Relaxed structures from a DFT study of interstitial K in BaTiO3 (R3m)

They can include metastable forms and reference structures, such as a clean host or a free molecule. Learned potentials proposed many of the starting structures, and made any amorphous part.

A periodic cell (Ba12KO36Ti12, charge +1), relaxed in r2SCAN:
61
Lattice="-5.6797 6.5584 -4.6628 2.8399 8.198 4.6628 5.6797 6.5584 -4.6628" pbc="T T T"
O -2.789 9.849 -6.872
O 2.816 9.833 -6.886
O -1.348 12.335 -6.906
O 1.437 12.291 -6.945
O 0.071 14.711 -6.918
Ti 0.044 13.045 -5.906
Ba 0.51 16.121 -4.849
Ba -5.613 6.601 -4.668
Ba -2.815 11.465 -4.667
Ba 2.847 11.494 -4.656
O -2.789 6.519 -4.569
Ba -0.007 6.62 -4.619
O -1.386 9.053 -4.56
O 1.393 9.056 -4.569
O 0.019 11.478 -4.617
O 1.56 13.876 -4.592
O -1.411 13.967 -4.578
O 2.981 16.356 -4.56
O 1.444 18.893 -4.566
O 2.992 6.711 -4.523
O -4.275 9.054 -4.544
O 4.289 9.094 -4.468
O 4.317 13.95 -4.547
Ti 2.935 5.055 -3.593
Ti 0.013 9.852 -3.594
Ti 5.751 9.823 -3.482
Ti 2.993 14.717 -3.536
Ba -2.745 8.178 -2.351
Ba 0 13.191 -2.36
Ba 2.898 8.245 -2.304
O -1.387 10.716 -2.26
O 1.422 10.747 -2.324
O 2.825 13.132 -2.294
Ba 5.733 13.077 -2.286
Ba 2.874 18.028 -2.342
O -1.398 5.801 -2.221
O 1.419 5.787 -2.206
O 0.048 8.223 -2.208
O -4.147 10.668 -2.249
O -2.806 13.106 -2.233
O 4.304 15.541 -2.209
O -1.372 15.606 -2.226
O 1.427 15.616 -2.248
O 4.245 10.703 -2.011
Ba -0.288 3.481 -1.915
Ti 2.709 11.567 -1.345
Ti 0.04 16.424 -1.272
Ti 0.086 6.631 -1.205
Ti -2.729 11.526 -1.245
Ti 5.691 16.35 -1.195
O 2.539 9.566 -0.035
Ba 0.002 9.874 0.039
O 4.399 12.8 -0.029
O 1.416 7.253 0.131
O -1.34 12.327 0.058
O 1.513 12.278 0.12
O -0.009 4.897 0.206
K 4.129 10.807 0.829
Ti 2.807 8.131 1.061
Ti 0.021 13.143 1.11
O 1.408 9.067 2.456

A periodic cell (Ba12KO36Ti12, charge +1), relaxed in r2SCAN:
61
Lattice="-5.6797 6.5584 -4.6628 2.8399 8.198 4.6628 5.6797 6.5584 -4.6628" pbc="T T T"
O 1.405 12.224 -6.992
O 2.867 9.816 -6.904
Ba -0.033 9.879 -6.891
O -1.416 12.293 -6.901
O 1.456 17.196 -6.911
Ti -0.157 13.086 -5.816
Ti 2.713 8.251 -5.75
Ba 5.581 6.573 -4.667
Ba 2.781 11.519 -4.653
O 2.805 6.589 -4.595
O -1.402 9.026 -4.578
O 1.439 8.997 -4.642
O 4.241 9.035 -4.593
Ba -2.873 11.446 -4.597
O 0.034 11.488 -4.598
O -1.342 13.906 -4.613
O 1.625 14.056 -4.617
Ba -0.066 6.569 -4.549
O 4.488 13.606 -4.485
O 2.564 16.75 -4.389
Ti 2.72 4.966 -3.515
Ti 5.519 9.903 -3.504
Ti -0.13 9.852 -3.448
Ti 2.684 14.699 -3.215
Ba -3.269 7.966 -2.768
Ba -0.018 3.292 -2.291
O 1.467 5.689 -2.285
O -1.39 5.759 -2.257
O 0.048 8.177 -2.255
Ba 2.793 8.203 -2.275
O 5.603 8.155 -2.293
O -1.354 10.679 -2.341
O 4.284 10.705 -2.33
O -2.804 13.142 -2.29
Ba -0.047 13.06 -2.278
Ba 5.673 13.138 -2.275
O -1.359 15.568 -2.329
O 4.284 15.6 -2.33
O 0.034 17.988 -2.33
O 1.488 10.687 -2.245
O 2.832 13.157 -2.23
O 1.418 15.528 -2.203
Ti -0.118 16.448 -1.28
Ti -0.056 6.506 -1.148
Ti 2.797 11.435 -1.122
Ti -3.039 11.507 -1.016
K -1.777 8.899 -0.874
O 1.393 2.423 -0.107
O 0.087 4.803 0.031
Ba 5.64 9.799 -0.013
O 2.929 9.898 0.006
O 7.077 12.46 -0.003
O -0.022 14.632 -0.007
O 1.544 7.386 0.068
O -1.378 12.257 0.056
O 1.477 12.299 0.056
O 4.301 12.336 0.057
Ba 0.378 9.976 0.271
Ti -0.116 13.087 1.135
Ti 2.801 8.091 1.256
O 1.523 8.991 2.374

A periodic cell (Ba12KO36Ti12, charge +1), relaxed in r2SCAN:
61
Lattice="-5.6797 6.5584 -4.6628 2.8399 8.198 4.6628 5.6797 6.5584 -4.6628" pbc="T T T"
Ba 0.052 9.857 -6.959
O 2.843 9.795 -6.908
O -1.337 12.304 -6.92
O 1.446 12.328 -6.901
O 0.062 14.721 -6.934
O 1.44 17.222 -6.902
Ti 0.03 13.078 -5.938
Ba 2.843 11.475 -4.68
Ba 0.008 16.355 -4.668
O -2.858 6.569 -4.574
O -1.347 9.033 -4.572
O 4.313 9.042 -4.605
O 1.462 9.081 -4.559
O 0.014 11.468 -4.621
O 2.915 16.405 -4.641
O 1.438 18.815 -4.557
O 2.943 6.539 -4.542
O 1.495 13.977 -4.473
Ba 0.399 6.751 -4.192
Ti 2.979 14.833 -3.7
Ti 5.676 9.799 -3.551
Ti 0.01 9.819 -3.537
Ba -0.402 12.928 -2.563
Ba -2.803 8.191 -2.378
O 3.175 12.834 -2.435
O 1.298 15.998 -2.414
Ba -0.01 3.328 -2.345
Ba 2.908 8.191 -2.286
O -1.471 10.657 -2.275
Ba 5.729 13.143 -2.28
O -1.42 15.627 -2.251
O 2.76 3.409 -2.211
O -1.33 5.806 -2.202
O 0.052 8.287 -2.21
O 4.309 10.516 -2.228
O 1.466 10.716 -2.245
O 4.212 15.553 -2.191
O 1.452 5.803 -2.13
K 1.684 14.086 -1.417
Ti 2.944 11.401 -1.304
Ti -0.049 16.507 -1.274
Ti -2.9 11.449 -1.231
Ti 5.712 16.422 -1.246
Ti 0.019 6.516 -1.096
Ba 2.825 4.928 0.005
O 4.196 7.425 0.044
O -1.366 7.475 0.033
Ba 0.054 9.91 -0.032
Ba -2.819 14.767 -0.012
O 1.411 2.527 0.077
O -0.003 4.96 0.127
O 1.433 7.438 0.125
O 2.855 9.841 0.087
O -1.381 12.332 0.075
O 1.408 12.325 0.131
O 4.328 12.346 0.097
Ti 2.806 8.262 1.087
Ti 5.749 13.049 1.11
Ti -0.005 13.133 1.052
O 2.781 6.535 2.435
O 1.392 9.058 2.398

A periodic cell (Ba26KO78Ti26, charge +1), relaxed in r2SCAN:
131
Lattice="-2.8399 11.4772 -4.6628 -8.5196 -1.6396 -9.3255 -5.6797 6.5584 9.3255" pbc="T T T"
O -9.964 9.016 -11.558
O -9.888 4.079 -11.54
Ti -11.354 9.832 -10.564
Ba -8.523 8.185 -9.361
O -8.491 3.265 -9.223
O -9.962 5.746 -9.239
O -11.377 8.167 -9.249
O -12.812 10.659 -9.22
O -9.924 10.675 -9.237
O -7.137 10.668 -9.214
Ti -11.374 6.553 -8.268
Ti -8.527 1.631 -8.232
Ti -8.528 11.471 -8.242
Ba -8.502 4.915 -6.988
O -9.973 7.441 -6.977
O -8.594 9.843 -6.969
Ba -5.667 9.815 -6.981
Ba -11.42 9.861 -7.008
O -8.522 -0.03 -6.895
O -7.064 2.446 -6.884
O -9.955 2.465 -6.901
O -5.646 4.842 -6.926
O -11.334 4.893 -6.877
O -12.804 7.374 -6.895
O -12.754 12.298 -6.889
O -9.964 12.315 -6.893
O -7.156 7.413 -6.727
Ti -8.677 8.281 -6.032
Ti -5.687 3.186 -5.886
Ti -11.339 3.286 -5.9
Ti -11.345 13.117 -5.902
Ba -5.195 6.272 -4.858
Ba -8.526 1.599 -4.659
O -8.861 6.226 -4.708
O -6.98 9.5 -4.699
O -5.689 1.619 -4.562
O -7.112 4.09 -4.56
Ba -11.403 6.543 -4.627
O -12.704 9.016 -4.56
O -4.266 9.036 -4.562
O -11.332 11.419 -4.558
Ba -14.171 11.462 -4.648
Ba -8.536 11.534 -4.631
O -15.59 13.938 -4.572
O -12.803 13.933 -4.551
O -9.926 13.966 -4.556
O -9.975 3.912 -4.518
O -4.127 4.025 -4.535
O -9.865 8.976 -4.523
O -5.538 11.618 -4.516
K -7.27 7.488 -3.842
Ti -8.591 4.804 -3.597
Ti -11.356 9.839 -3.552
Ti -5.609 9.964 -3.59
Ti -14.183 14.733 -3.562
Ti -2.703 4.82 -3.502
Ba -11.357 3.257 -2.311
Ba -5.663 3.282 -2.317
Ba -14.154 8.171 -2.29
Ba -2.841 8.182 -2.335
Ba -11.349 13.113 -2.323
Ba -5.667 13.16 -2.303
O -4.219 0.827 -2.209
O -8.531 3.232 -2.215
O -2.797 3.269 -2.218
O -12.763 5.73 -2.214
O -9.983 5.739 -2.194
O -7.082 5.738 -2.208
O -4.277 5.749 -2.226
O -11.389 8.167 -2.189
O -5.672 8.187 -2.201
O -12.782 10.667 -2.234
O -9.934 10.703 -2.192
O -7.129 10.706 -2.191
O -4.233 10.692 -2.223
O -14.195 13.077 -2.235
O -8.518 13.116 -2.218
O -12.757 15.578 -2.229
Ba -8.816 8.372 -1.885
Ti -5.675 6.552 -1.259
Ti -2.813 1.607 -1.214
Ti -11.389 6.499 -1.204
Ti -14.184 11.462 -1.227
Ti -8.483 11.551 -1.219
Ba -14.169 4.924 0.021
Ba -8.513 4.919 0.014
Ba -2.834 4.919 0.018
Ba -5.687 9.828 0.007
Ba -8.508 14.771 0.014
O -4.284 2.494 0.103
O -1.375 2.52 0.091
O -11.361 4.877 0.108
O -5.683 4.903 0.111
O -12.804 7.372 0.119
O -4.241 7.38 0.106
Ba -11.389 9.848 0.068
O -12.757 12.326 0.118
O -9.966 12.334 0.103
O -7.102 12.302 0.115
O -11.38 14.733 0.124
O -5.706 14.683 0.095
O -9.939 7.374 0.193
O -7.151 7.399 0.155
O -8.54 9.817 0.207
Ti -5.665 3.306 1.085
Ti -11.328 13.104 1.079
Ti -5.677 13.123 1.095
Ti -8.505 8.165 1.226
Ba -11.364 6.52 2.346
Ba -5.665 6.542 2.345
Ba -8.455 11.438 2.334
O -4.24 4.119 2.43
O -5.684 11.421 2.45
O -9.858 13.946 2.4
O -7.087 13.952 2.433
O -8.494 16.367 2.439
O -7.131 4.111 2.451
O -8.513 6.527 2.473
O -9.955 8.978 2.484
O -7.082 9.005 2.48
Ti -8.513 4.895 3.437
Ti -5.658 9.809 3.434
Ti -8.446 14.786 3.421
Ba -8.505 8.161 4.718
O -7.073 5.732 4.772
O -4.286 5.741 4.77
O -5.675 8.152 4.774
O -7.034 10.623 4.8
O -8.393 13.04 4.783
Ti -5.681 6.545 5.751
O -7.109 7.387 7.098

A periodic cell (Ba12KO36Ti12, charge +1), relaxed in r2SCAN:
61
Lattice="-5.6797 6.5584 -4.6628 2.8399 8.198 4.6628 5.6797 6.5584 -4.6628" pbc="T T T"
O 1.403 12.319 -6.95
Ba 0.055 9.856 -6.919
Ti 0.063 13.012 -5.793
Ti 2.982 8.14 -5.706
K 1.778 15.405 -5.512
O -1.404 8.956 -4.804
Ba 0.11 6.506 -4.573
Ba -5.604 6.587 -4.601
O 2.847 6.586 -4.582
O 1.43 9.043 -4.594
O 4.237 9.01 -4.632
Ba -2.813 11.425 -4.593
O -0.105 11.356 -4.635
Ba 2.918 11.485 -4.634
O 4.094 14.034 -4.621
O 1.215 13.533 -4.5
O 3.117 16.754 -4.423
Ti 0.168 9.867 -3.489
Ti 2.969 4.911 -3.424
Ti 5.808 9.802 -3.423
Ti 3.032 14.688 -3.227
Ba -2.426 7.961 -2.76
O 1.391 15.6 -2.48
O 2.797 3.306 -2.312
O -1.407 5.658 -2.336
O 4.215 5.704 -2.283
O 0.067 8.173 -2.293
Ba 2.889 8.192 -2.26
O 5.636 8.192 -2.275
O -1.469 10.647 -2.253
O 1.389 10.688 -2.333
O 7.036 10.675 -2.304
Ba 0.007 13.101 -2.291
O 5.664 18.031 -2.333
Ba 0.02 3.275 -2.236
O 1.408 5.748 -2.224
O 4.177 10.695 -2.24
Ba 5.742 13.063 -2.247
O 2.839 13.159 -2.238
O 4.262 15.525 -2.2
Ti 0.135 16.336 -1.255
Ti 0.147 6.508 -1.108
Ti 2.86 11.445 -1.107
Ti -2.648 11.504 -1.042
O 0.046 14.788 -0.15
Ba 0.045 9.776 0.031
O 2.751 9.89 0.02
O 1.371 12.295 0.036
O 4.177 12.327 0.039
O -1.383 12.45 -0.006
O 1.389 2.485 0.088
O -0.031 4.944 0.057
O 1.349 7.355 0.072
O 4.152 7.398 0.075
O 7.052 12.348 0.076
Ba 5.327 10.03 0.179
Ti 2.889 8.105 1.249
Ti 0.09 12.965 1.218
O 4.192 9.032 2.339
O 2.817 6.606 2.377
O 1.372 9.029 2.424

A periodic cell (Ba26KO78Ti26, charge +1), relaxed in r2SCAN:
131
Lattice="-2.8399 11.4772 -4.6628 -8.5196 -1.6396 -9.3255 -5.6797 6.5584 9.3255" pbc="T T T"
Ba -11.324 9.813 -13.945
O -9.921 4.096 -11.527
O -9.958 9.01 -11.52
Ti -11.318 9.79 -10.506
Ba -8.49 8.174 -9.301
O -8.589 3.229 -9.158
O -9.965 5.742 -9.209
O -11.339 8.165 -9.2
O -12.776 10.661 -9.174
O -9.898 10.654 -9.184
O -7.108 10.659 -9.179
O -14.116 13.131 -9.174
Ti -8.551 1.562 -8.177
Ti -11.326 6.528 -8.187
Ti -8.463 11.413 -8.17
O -11.313 4.894 -6.863
Ba -8.526 4.909 -6.918
O -5.659 4.899 -6.863
O -12.766 7.372 -6.854
O -9.888 7.389 -6.907
O -7.083 7.411 -6.915
Ba -11.301 9.815 -6.931
O -8.499 9.82 -6.887
Ba -5.614 9.828 -6.936
O -12.728 12.292 -6.864
O -9.936 12.307 -6.855
O -8.511 -0.046 -6.85
O -9.937 2.441 -6.842
O -7.041 2.463 -6.824
Ti -8.46 8.144 -5.941
Ti -11.31 3.235 -5.847
Ti -5.644 3.217 -5.795
Ti -11.288 13.008 -5.791
O -8.453 6.477 -4.673
Ba -5.582 6.504 -4.658
Ba -8.466 1.585 -4.608
O -5.619 1.612 -4.558
Ba -11.282 6.53 -4.598
O -12.766 8.991 -4.57
O -6.973 9.043 -4.625
Ba -8.458 11.44 -4.582
Ba -14.142 11.455 -4.603
O -11.333 11.472 -4.565
O -9.859 4.078 -4.548
O -7.051 4.056 -4.543
O -4.199 4.067 -4.543
O -9.931 9.016 -4.525
O -4.221 9.026 -4.532
O -5.63 11.449 -4.519
O -15.602 13.86 -4.537
O -12.78 13.929 -4.527
O -9.899 13.942 -4.548
Ti -8.469 4.75 -3.502
Ti -2.771 4.889 -3.52
Ti -5.57 9.836 -3.535
Ti -14.134 14.73 -3.53
Ti -11.188 9.792 -3.38
Ba -8.123 7.943 -2.713
Ba -11.305 3.246 -2.283
Ba -5.634 3.23 -2.262
Ba -14.145 8.181 -2.257
Ba -2.819 8.18 -2.291
Ba -11.319 13.079 -2.264
Ba -5.634 13.104 -2.28
O -4.221 0.805 -2.186
O -2.807 3.228 -2.183
O -8.485 3.273 -2.244
O -12.796 5.686 -2.236
O -9.93 5.73 -2.248
O -6.995 5.693 -2.22
O -4.234 5.71 -2.188
O -5.603 8.144 -2.217
O -11.345 8.176 -2.216
O -12.823 10.67 -2.175
O -9.954 10.659 -2.247
O -7.112 10.677 -2.21
O -4.223 10.65 -2.199
O -14.202 13.08 -2.211
O -8.501 13.186 -2.242
O -12.742 15.586 -2.224
Ti -2.8 1.614 -1.182
Ti -5.573 6.457 -1.179
Ti -14.226 11.496 -1.222
Ti -11.285 6.451 -1.138
Ti -8.316 11.531 -1.049
K -9.546 8.846 -0.711
O -7.004 12.488 0.04
O -1.418 2.435 0.146
O -4.268 2.47 0.131
O -11.447 4.753 0.056
Ba -8.457 4.9 0.058
O -5.662 4.947 0.128
Ba -2.812 4.884 0.067
O -12.861 7.382 0.136
O -4.238 7.373 0.139
O -7.299 7.5 0.134
Ba -5.628 9.79 0.06
O -12.774 12.358 0.144
O -9.97 12.358 0.111
O -11.335 14.771 0.102
Ba -8.462 14.786 0.077
O -10.159 6.933 0.215
Ba -11.74 10.027 0.251
O -8.208 10.276 0.277
Ti -5.642 3.193 1.173
Ti -11.27 13.114 1.188
Ti -5.585 13.138 1.154
Ti -8.316 8.1 1.573
O -9.918 9.012 2.348
Ba -11.366 6.513 2.422
Ba -5.579 6.506 2.42
O -9.918 13.928 2.44
O -7.107 4.121 2.465
O -4.193 4.109 2.469
O -8.466 6.555 2.53
O -7.051 8.955 2.545
O -5.664 11.424 2.452
Ba -8.473 11.514 2.459
O -7.083 13.932 2.469
O -8.481 16.331 2.472
Ti -8.414 14.776 3.497
Ti -8.435 4.807 3.562
Ti -5.503 9.887 3.561
O -7.067 5.722 4.784
O -4.24 5.738 4.791
Ba -8.466 8.169 4.826
O -5.637 8.152 4.807
O -7.082 10.648 4.818
O -8.5 13.051 4.816
Ti -5.577 6.58 5.821
O -7.109 7.375 7.139

A periodic cell (Ba12KO36Ti12, charge +1), relaxed in HSE06:
61
Lattice="-5.6797 6.5584 -4.6628 2.8399 8.198 4.6628 5.6797 6.5584 -4.6628" pbc="T T T"
O -2.782 9.834 -6.851
O 2.823 9.808 -6.862
O -1.338 12.344 -6.894
O 1.427 12.29 -6.933
O 0.079 14.703 -6.89
Ti 0.045 13.04 -5.954
Ba 0.522 16.119 -4.851
Ba -5.61 6.612 -4.693
Ba -2.821 11.456 -4.692
Ba 2.845 11.491 -4.682
Ba -0.003 6.621 -4.629
O 1.38 9.067 -4.555
O 0.017 11.478 -4.618
O 1.58 13.902 -4.575
O -1.441 13.963 -4.564
O 1.437 18.926 -4.554
O -2.783 6.497 -4.544
O 3.01 6.726 -4.503
O -4.276 9.054 -4.517
O -1.375 9.06 -4.538
O 4.321 9.105 -4.453
O 4.318 13.951 -4.527
O 2.971 16.337 -4.537
Ti 0.018 9.87 -3.638
Ti 2.999 14.704 -3.57
Ti 5.76 9.816 -3.51
Ba -2.731 8.168 -2.371
Ba -0.015 13.208 -2.393
Ba 2.869 18.023 -2.367
Ba 2.908 8.271 -2.317
O 1.417 10.767 -2.326
Ba 5.72 13.049 -2.295
O 2.815 13.132 -2.293
O -1.375 5.805 -2.188
O 1.418 5.805 -2.188
O 0.052 8.213 -2.191
O -4.139 10.67 -2.215
O -1.396 10.728 -2.247
O -2.805 13.093 -2.218
O 4.314 15.538 -2.191
O -1.349 15.607 -2.193
O 1.417 15.621 -2.226
O 4.208 10.721 -1.98
Ba -0.309 3.492 -1.9
Ti 2.69 11.582 -1.374
Ti -2.728 11.525 -1.286
Ti 0.047 16.43 -1.3
Ti 0.093 6.642 -1.244
Ti 5.684 16.333 -1.241
O 2.51 9.537 -0.018
Ba -0.001 9.872 0.02
O 4.412 12.828 -0.009
O -1.326 12.327 0.073
O 1.504 12.281 0.132
O 0.001 4.864 0.219
O 1.413 7.226 0.154
K 4.133 10.796 0.832
Ti 2.782 8.103 1.023
Ti 5.786 13.286 1.034
Ti 0.021 13.132 1.058
O 1.392 9.059 2.474

A periodic cell (Ba12KO36Ti12, net moment 1 μB), relaxed in HSE06:
61
Lattice="-5.6797 6.5584 -4.6628 2.8399 8.198 4.6628 5.6797 6.5584 -4.6628" pbc="T T T"
O 2.827 9.823 -6.867
O 1.411 12.281 -6.934
O -1.363 12.351 -6.903
O 0.064 14.691 -6.922
O -2.777 9.846 -6.79
Ti 0.056 13.026 -5.953
Ba 0.578 16.089 -4.916
Ba -5.616 6.608 -4.688
Ba -2.808 11.453 -4.667
Ba -0.002 6.63 -4.638
O 1.386 9.059 -4.581
O 0 11.484 -4.647
Ba 2.844 11.496 -4.63
O 1.567 13.883 -4.616
O 2.98 16.399 -4.589
O -2.785 6.519 -4.525
O 2.962 6.708 -4.511
O -1.385 9.039 -4.529
O -4.293 9.064 -4.511
O 4.304 9.1 -4.489
O 4.32 13.967 -4.533
Ti 2.908 5.091 -3.62
Ti 0.091 9.9 -3.59
Ti 5.723 9.836 -3.515
Ti 2.996 14.646 -3.505
Ba -2.717 8.173 -2.371
O 1.357 10.7 -2.372
Ba 0.021 13.198 -2.38
Ba 2.849 18.013 -2.367
Ba 2.9 8.268 -2.304
O -1.402 10.739 -2.262
Ba 5.726 13.055 -2.284
O 2.843 13.204 -2.331
O -1.385 5.793 -2.18
O 1.413 5.795 -2.185
O 0.045 8.188 -2.195
O -4.133 10.687 -2.245
O -2.814 13.105 -2.211
O 1.418 15.631 -2.238
O 4.319 15.574 -2.213
O 4.286 10.677 -2.069
O -1.348 15.59 -2.13
Ba -0.294 3.485 -1.954
Ti -2.711 11.496 -1.267
Ti 2.784 11.528 -1.281
Ti 0.08 6.63 -1.233
Ti 0.072 16.436 -1.242
Ti 5.678 16.362 -1.242
O 2.54 9.59 0.007
Ba 0 9.866 0.003
O 4.344 12.764 0.007
O 4.234 7.43 0.118
O -1.352 12.339 0.071
O 1.434 12.317 0.121
O 7.058 12.37 0.125
O -0.007 4.881 0.185
O 1.418 7.252 0.154
K 4.254 10.719 0.884
Ti 2.79 8.109 1.047
Ti 0.019 13.133 1.055
O 1.388 9.066 2.476

A periodic cell (Ba12KO36Ti12, charge +1), relaxed in DD-RSH-CAM:
61
Lattice="-5.6797 6.5584 -4.6628 2.8399 8.198 4.6628 5.6797 6.5584 -4.6628" pbc="T T T"
O 2.831 9.799 -6.861
O -1.331 12.35 -6.9
O 1.426 12.286 -6.936
O 0.083 14.7 -6.886
O -2.782 9.827 -6.849
Ti 0.05 13.036 -5.962
Ba 0.524 16.117 -4.849
Ba -2.818 11.459 -4.695
Ba 2.846 11.492 -4.683
Ba 0.002 6.621 -4.63
O 1.376 9.076 -4.555
O 0.017 11.48 -4.63
O 1.585 13.905 -4.573
O 1.436 18.94 -4.553
O -2.779 6.486 -4.536
O 3.008 6.733 -4.506
O -4.266 9.05 -4.516
O -1.366 9.067 -4.536
O 4.316 13.948 -4.525
O 2.973 16.325 -4.533
O 4.343 9.103 -4.446
Ti 0.022 9.881 -3.644
Ti 3 14.697 -3.567
Ti 5.781 9.805 -3.514
Ba -2.727 8.165 -2.368
Ba -0.019 13.216 -2.404
Ba 2.87 18.018 -2.373
Ba 2.907 8.28 -2.318
O 1.405 10.772 -2.331
Ba 5.71 13.04 -2.291
O 2.811 13.135 -2.292
O -1.364 5.802 -2.184
O 1.42 5.816 -2.18
O 0.05 8.212 -2.192
O -4.138 10.669 -2.207
O -1.405 10.733 -2.247
O -2.808 13.088 -2.221
O 4.317 15.538 -2.195
O -1.337 15.617 -2.184
O 1.416 15.626 -2.221
O 4.177 10.735 -1.965
Ba -0.309 3.493 -1.907
Ti 2.668 11.592 -1.382
Ti -2.729 11.527 -1.29
Ti 0.054 16.435 -1.301
Ti 0.095 6.653 -1.246
Ti 5.68 16.324 -1.247
O 2.505 9.525 -0.002
Ba -0.002 9.868 0.016
O 4.421 12.831 0.013
Ba -2.768 14.808 -0.038
O 4.224 7.402 0.099
O -1.324 12.323 0.069
O 1.494 12.282 0.12
O 0.012 4.845 0.228
O 1.404 7.222 0.154
K 4.127 10.795 0.825
Ti 2.768 8.09 1.019
Ti 5.791 13.3 1.032
Ti 0.015 13.131 1.052
O 1.385 9.052 2.477

A periodic cell (Ba12KO36Ti12, net moment 1 μB), relaxed in DD-RSH-CAM:
61
Lattice="-5.6797 6.5584 -4.6628 2.8399 8.198 4.6628 5.6797 6.5584 -4.6628" pbc="T T T"
O 2.829 9.815 -6.866
O 1.406 12.282 -6.934
O -1.361 12.355 -6.904
O 0.062 14.682 -6.904
O -2.774 9.833 -6.784
Ti 0.051 13.023 -5.962
Ba 0.572 16.099 -4.908
Ba -5.618 6.616 -4.695
Ba -2.814 11.444 -4.672
O 0.004 11.479 -4.651
Ba -0.005 6.624 -4.642
O 1.382 9.059 -4.586
Ba 2.843 11.5 -4.638
O 1.575 13.898 -4.608
O 2.978 16.4 -4.586
O -2.786 6.509 -4.518
O 2.955 6.713 -4.516
O -1.379 9.041 -4.524
O -4.296 9.064 -4.496
O 4.315 9.1 -4.481
O 4.325 13.969 -4.538
Ti 2.913 5.104 -3.623
Ti 0.091 9.905 -3.601
Ti 5.719 9.837 -3.506
Ti 3.002 14.647 -3.517
Ba -2.724 8.176 -2.372
O 1.349 10.693 -2.386
Ba 0.024 13.198 -2.388
Ba 2.847 18.019 -2.373
Ba 2.898 8.273 -2.307
O -1.405 10.742 -2.263
Ba 5.725 13.051 -2.283
O 2.852 13.217 -2.344
O -1.374 5.797 -2.176
O 1.413 5.802 -2.184
O 0.044 8.179 -2.192
O -4.129 10.694 -2.231
O -2.814 13.104 -2.214
O 1.42 15.634 -2.23
O 4.319 15.578 -2.218
O 4.288 10.674 -2.083
O -1.329 15.592 -2.118
Ba -0.297 3.486 -1.946
Ti -2.706 11.498 -1.275
Ti 2.782 11.532 -1.285
Ti 0.081 6.632 -1.234
Ti 0.08 16.435 -1.238
Ti 5.672 16.358 -1.249
O 2.541 9.571 0.013
Ba 0.005 9.869 -0.003
O 4.359 12.765 0.017
O 4.22 7.418 0.121
O -1.348 12.341 0.067
O 1.423 12.321 0.12
O 7.059 12.389 0.129
O -0.002 4.867 0.193
O 1.416 7.247 0.152
K 4.245 10.716 0.892
Ti 2.779 8.091 1.041
Ti 0.012 13.13 1.053
O 1.379 9.064 2.478
